Relaxed structures: Li2MnSiO4

In Li2MnSiO4, one Mn atom in 4 was replaced by Fe, Cu or Bi. All runs used one cell of 32 atoms, in which the atoms and the lattice relaxed.

Li2MnSiO4 (Pmn21), spin-polarized, relaxed in r2SCAN:
{"group": "Pmn2_1", "cell": {"a": 6.291, "b": 5.34, "c": 4.966}, "sites": [["Li", "4b", 0.2493, 0.1692, 0.9981], ["Mn", "2a", 0, 0.3292, 0.5004], ["O", "2a", 0, 0.3832, 0.0876], ["O", "2a", 0, 0.6848, 0.6615], ["O", "4b", 0.2126, 0.8205, 0.1041], ["Si", "2a", 0, 0.678, 0.9911]]}

Fe substituting for Mn in Li2MnSiO4 (Pmn21), 1 in 4, spin-polarized, relaxed in r2SCAN:
32
Lattice="0 5.3354 -4.9667 0 -5.3158 -4.9455 -6.2863 0.0098 -4.9561" pbc="T T T"
Li -4.731 0.915 -12.4
O -4.511 -0.977 -11.903
Li -4.734 -0.882 -9.929
Li -1.565 -0.88 -9.903
Mn -3.141 1.76 -9.923
O -4.952 -4.346 -9.383
O -4.95 0.979 -9.398
O -1.334 0.98 -9.394
O -3.157 -1.664 -9.122
Si -3.145 -1.716 -7.488
Si -3.141 3.609 -7.498
Fe 0 -1.735 -7.404
Li -4.713 0.925 -7.45
Li -1.555 0.906 -7.444
O -3.156 -3.287 -7.007
O -3.13 2.038 -7.017
O -1.776 -0.986 -6.947
O -4.46 -0.933 -6.907
O -1.826 4.392 -6.918
O 0 1.719 -6.626
Si 0 -3.589 -4.986
Li -1.553 -0.892 -4.973
Si 0 1.746 -4.987
Mn -3.145 1.75 -4.967
Li -4.721 -0.89 -4.947
O 0 -2.018 -4.503
O 0 3.319 -4.504
O -1.336 0.969 -4.442
O -3.129 -1.674 -4.166
Mn 0 -1.721 -2.455
Li -1.573 0.915 -2.494
O 0 1.7 -1.677

Fe substituting for Mn in Li2MnSiO4 (Pmn21), 1 in 4, spin-polarized, relaxed in PBEsol:
32
Lattice="0 5.3551 -4.9792 0 -5.3324 -4.9547 -6.2418 0.0114 -4.967" pbc="T T T"
Li -4.699 0.918 -12.427
O -4.494 -0.978 -11.933
Li -4.703 -0.879 -9.955
Mn -3.119 1.783 -9.954
Li -1.556 -0.876 -9.927
O -4.902 -4.356 -9.405
O -4.9 0.989 -9.421
O -1.34 0.988 -9.417
O -3.136 -1.687 -9.145
Si -3.123 -1.732 -7.502
Li -4.679 0.928 -7.468
Li -1.543 0.907 -7.46
Si -3.118 3.612 -7.514
Fe 0 -1.763 -7.437
O -3.134 -3.304 -7.001
O -1.748 -0.99 -6.966
O -3.108 2.04 -7.014
O -4.443 -0.935 -6.925
O -1.799 4.408 -6.937
O 0 1.749 -6.642
Si 0 -3.588 -4.992
Li -4.686 -0.888 -4.96
Li -1.539 -0.891 -4.988
Mn -3.123 1.772 -4.987
Si 0 1.766 -4.995
O 0 -2.016 -4.49
O -1.341 0.978 -4.455
O 0 3.342 -4.497
O -3.105 -1.698 -4.178
Mn 0 -1.738 -2.466
Li -1.563 0.917 -2.501
O 0 1.726 -1.682

Fe substituting for Mn in Li2MnSiO4 (Pmn21), 1 in 4, spin-polarized, relaxed in r2SCAN+rVV10:
32
Lattice="0 5.3061 -4.9444 0 -5.2858 -4.9226 -6.2805 0.0101 -4.9335" pbc="T T T"
Li -4.727 0.912 -12.342
O -4.506 -0.967 -11.844
Li -4.729 -0.877 -9.884
Li -1.564 -0.876 -9.857
Mn -3.138 1.74 -9.876
O -4.946 0.971 -9.352
O -4.947 -4.324 -9.335
O -1.333 0.972 -9.346
O -3.155 -1.651 -9.087
Si -3.142 -1.705 -7.454
Si -3.138 3.591 -7.465
Fe 0 -1.715 -7.366
Li -4.708 0.921 -7.416
Li -1.554 0.902 -7.409
O -3.153 -3.277 -6.978
O -3.127 2.019 -6.989
O -1.774 -0.977 -6.911
O -4.455 -0.924 -6.871
O -1.825 4.372 -6.882
O 0 1.709 -6.603
Si 0 -3.571 -4.964
Li -1.551 -0.887 -4.951
Si 0 1.736 -4.965
Li -4.717 -0.886 -4.923
Mn -3.142 1.729 -4.943
O 0 -1.998 -4.487
O 0 3.309 -4.486
O -1.334 0.961 -4.418
O -3.126 -1.661 -4.154
Li -1.572 0.911 -2.482
Mn 0 -1.698 -2.442
O 0 1.685 -1.676

Cu substituting for Mn in Li2MnSiO4 (Pmn21), 1 in 4, spin-polarized, relaxed in r2SCAN:
32
Lattice="0 5.3174 -4.9666 0 -5.2854 -4.932 -6.2822 0.016 -4.9493" pbc="T T T"
Li -4.738 0.913 -12.399
O -4.524 -0.988 -11.9
Li -4.743 -0.878 -9.915
Li -1.564 -0.868 -9.874
Mn -3.142 1.749 -9.918
O -4.949 -4.307 -9.378
O -4.947 0.989 -9.386
O -1.333 0.995 -9.395
O -3.163 -1.656 -9.114
Si -3.141 -1.711 -7.481
Si -3.141 3.59 -7.498
Cu 0 -1.668 -7.385
Li -4.718 0.95 -7.435
Li -1.544 0.897 -7.45
O -3.169 -3.282 -6.996
O -1.758 -1.004 -6.951
O -3.113 2.019 -7.013
O -4.441 -0.912 -6.889
O -1.842 4.389 -6.906
O 0 1.705 -6.619
Si 0 -3.542 -4.975
Li -1.54 -0.894 -4.966
Mn -3.14 1.733 -4.969
Si 0 1.752 -4.98
Li -4.719 -0.884 -4.925
O 0 3.328 -4.519
O 0 -1.989 -4.449
O -1.335 0.973 -4.437
O -3.12 -1.672 -4.165
Li -1.564 0.934 -2.486
Mn 0 -1.699 -2.411
O 0 1.746 -1.676

Cu substituting for Mn in Li2MnSiO4 (Pmn21), 1 in 4, spin-polarized, relaxed in PBEsol:
32
Lattice="0 5.3497 -4.9276 0 -5.3133 -4.8887 -6.2616 0.0182 -4.9082" pbc="T T T"
Li -4.715 0.901 -12.289
O -4.474 -0.939 -11.773
Li -4.729 -0.877 -9.838
Li -1.558 -0.862 -9.785
Mn -3.132 1.765 -9.827
O -4.911 -4.318 -9.301
O -4.919 1.015 -9.321
O -1.351 1.014 -9.321
O -3.143 -1.695 -9.052
Si -3.124 -1.724 -7.407
Cu 0 -1.661 -7.363
Li -1.547 0.883 -7.381
Li -4.719 0.961 -7.366
Si -3.138 3.608 -7.426
O -3.15 -3.301 -6.904
O -1.787 -0.957 -6.865
O -4.475 -0.945 -6.863
O -3.111 2.03 -6.924
O -1.787 4.387 -6.882
O 0 1.717 -6.608
Si 0 1.778 -4.961
Si 0 -3.553 -4.932
Li -4.703 -0.88 -4.877
Li -1.532 -0.896 -4.93
Mn -3.129 1.747 -4.919
O 0 3.371 -4.55
O -1.342 0.997 -4.413
O 0 -2.001 -4.34
O -3.119 -1.714 -4.144
Li -1.543 0.942 -2.457
Mn 0 -1.733 -2.352
O 0 1.746 -1.671

Cu substituting for Mn in Li2MnSiO4 (Pmn21), 1 in 4, spin-polarized, relaxed in r2SCAN+rVV10:
32
Lattice="0 5.2876 -4.9432 0 -5.2553 -4.9082 -6.2763 0.0162 -4.9257" pbc="T T T"
Li -4.734 0.908 -12.338
O -4.519 -0.976 -11.839
Li -4.738 -0.874 -9.871
Mn -3.138 1.728 -9.868
Li -1.562 -0.864 -9.826
O -4.944 -4.285 -9.328
O -4.942 0.98 -9.338
O -1.332 0.987 -9.346
O -3.16 -1.644 -9.077
Si -3.138 3.572 -7.462
Si -3.138 -1.699 -7.444
Cu 0 -1.65 -7.352
Li -4.713 0.945 -7.399
Li -1.542 0.892 -7.412
O -3.166 -3.271 -6.964
O -3.111 2 -6.982
O -1.758 -0.992 -6.913
O -4.437 -0.902 -6.851
O -1.84 4.369 -6.868
O 0 1.695 -6.595
Si 0 -3.523 -4.952
Si 0 1.742 -4.957
Li -4.714 -0.88 -4.901
Li -1.538 -0.89 -4.945
Mn -3.138 1.712 -4.943
O 0 3.318 -4.498
O 0 -1.969 -4.433
O -1.334 0.964 -4.412
O -3.116 -1.66 -4.152
Li -1.563 0.929 -2.474
Mn 0 -1.676 -2.399
O 0 1.728 -1.676

Bi substituting for Mn in Li2MnSiO4 (Pmn21), 1 in 4, spin-polarized, relaxed in r2SCAN:
32
Lattice="0 5.3686 -5.0583 0 -5.3699 -5.0602 -6.4198 -0.0006 -5.0593" pbc="T T T"
Li -4.74 0.937 -12.622
O -4.35 -0.878 -11.945
Li -1.616 -0.853 -10.283
Mn -3.206 1.776 -10.094
Li -4.765 -0.912 -10.029
O -5.072 1.017 -9.607
O -5.03 -4.382 -9.512
O -1.39 0.988 -9.511
O -3.102 -1.705 -9.24
O -3.318 3.665 -9.239
Bi 0 -1.481 -7.735
Si -3.257 -1.742 -7.606
Li -4.865 0.891 -7.61
Li -1.68 0.937 -7.563
Si -3.163 3.627 -7.605
O -4.652 -1.02 -7.176
O -1.768 4.349 -7.175
O -3.197 -3.304 -7.098
O -3.223 2.065 -7.097
O -2.07 -0.878 -6.886
O 0 1.604 -6.8
Li -4.804 -0.853 -5.224
Si 0 1.717 -5.171
Si 0 -3.721 -5.075
Li -1.655 -0.911 -4.969
Mn -3.214 1.777 -5.034
O 0 3.354 -4.894
O 0 -2.1 -4.698
O -1.347 1.018 -4.548
Mn 0 -1.872 -2.594
Li -1.555 0.892 -2.551
O 0 1.338 -1.592

Bi substituting for Mn in Li2MnSiO4 (Pmn21), 1 in 4, spin-polarized, relaxed in PBEsol:
32
Lattice="0 5.3728 -5.0562 0 -5.3873 -5.0722 -6.3803 -0.0073 -5.0642" pbc="T T T"
Li -4.708 0.916 -12.634
O -4.321 -0.894 -11.952
Li -1.607 -0.869 -10.298
Mn -3.187 1.777 -10.103
Li -4.732 -0.924 -10.034
O -5.026 1.009 -9.615
O -4.984 -4.403 -9.534
O -1.396 0.977 -9.526
O -3.079 -1.74 -9.253
O -3.301 3.64 -9.245
Bi 0 -1.511 -7.742
Si -3.243 -1.767 -7.611
Li -4.828 0.887 -7.618
Li -1.672 0.924 -7.57
Si -3.137 3.613 -7.603
O -4.646 -1.033 -7.193
O -1.734 4.347 -7.185
O -3.181 -3.33 -7.087
O -3.2 2.05 -7.079
O -2.059 -0.887 -6.888
O 0 1.605 -6.812
Li -4.773 -0.861 -5.234
Si 0 1.723 -5.173
Si 0 -3.721 -5.086
Li -1.649 -0.917 -4.97
Mn -3.193 1.784 -5.038
O 0 3.365 -4.893
O 0 -2.097 -4.693
O -1.354 1.016 -4.551
Mn 0 -1.905 -2.614
Li -1.552 0.894 -2.553
O 0 1.384 -1.606

Bi substituting for Mn in Li2MnSiO4 (Pmn21), 1 in 4, spin-polarized, relaxed in r2SCAN+rVV10:
32
Lattice="0 5.3293 -5.0326 0 -5.3345 -5.0387 -6.4145 -0.0026 -5.0356" pbc="T T T"
Li -4.735 0.926 -12.559
O -4.348 -0.873 -11.882
Li -1.614 -0.85 -10.237
Li -4.762 -0.911 -9.978
Mn -3.204 1.748 -10.045
O -5.069 1.005 -9.557
O -5.025 -4.357 -9.46
O -1.389 0.975 -9.457
O -3.095 -1.691 -9.206
O -3.32 3.641 -9.203
Bi 0 -1.473 -7.694
Si -3.25 -1.732 -7.572
Li -4.855 0.884 -7.576
Si -3.165 3.599 -7.569
Li -1.679 0.929 -7.523
O -3.188 -3.296 -7.072
O -4.644 -1.013 -7.143
O -3.226 2.036 -7.069
O -1.771 4.319 -7.14
O -2.066 -0.87 -6.846
O 0 1.588 -6.775
Li -4.8 -0.847 -5.201
Si 0 1.705 -5.146
Si 0 -3.699 -5.05
Mn -3.211 1.75 -5.009
Li -1.653 -0.908 -4.943
O 0 3.343 -4.88
O 0 -2.076 -4.686
O -1.346 1.007 -4.521
Mn 0 -1.845 -2.582
Li -1.559 0.887 -2.541
O 0 1.312 -1.586
